Relaxed structures: SnSi2GeO8

In SnSi2GeO8, every Ge atom was replaced by C or Ti. Each began in the structure of SnSi2GeO8, and the atoms and the lattice relaxed within its symmetry.

SnSi2GeO8 (P-4m2), unstable to distortion according to a learned potential, relaxed in PBEsol (GPAW) (doubtful):
{"group": "P-4m2", "cell": {"a": 5.587, "c": 8.009}, "sites": [["Ge", "1c", 0.5, 0.5, 0.5], ["O", "4j", 0, 0.2652, 0.8526], ["O", "4k", 0.2399, 0.5, 0.6196], ["Si", "2g", 0, 0.5, 0.7347], ["Sn", "1a", 0, 0, 0]]}

TiSnSi2O8 (P-4m2), held on the lattice of SnSi2GeO8, relaxed in PBEsol (GPAW):
{"group": "P-4m2", "cell": {"a": 5.587, "c": 8.009}, "sites": [["O", "4j", 0, 0.2659, 0.8574], ["O", "4k", 0.2374, 0.5, 0.6258], ["Si", "2g", 0, 0.5, 0.7418], ["Sn", "1a", 0, 0, 0], ["Ti", "1c", 0.5, 0.5, 0.5]]}
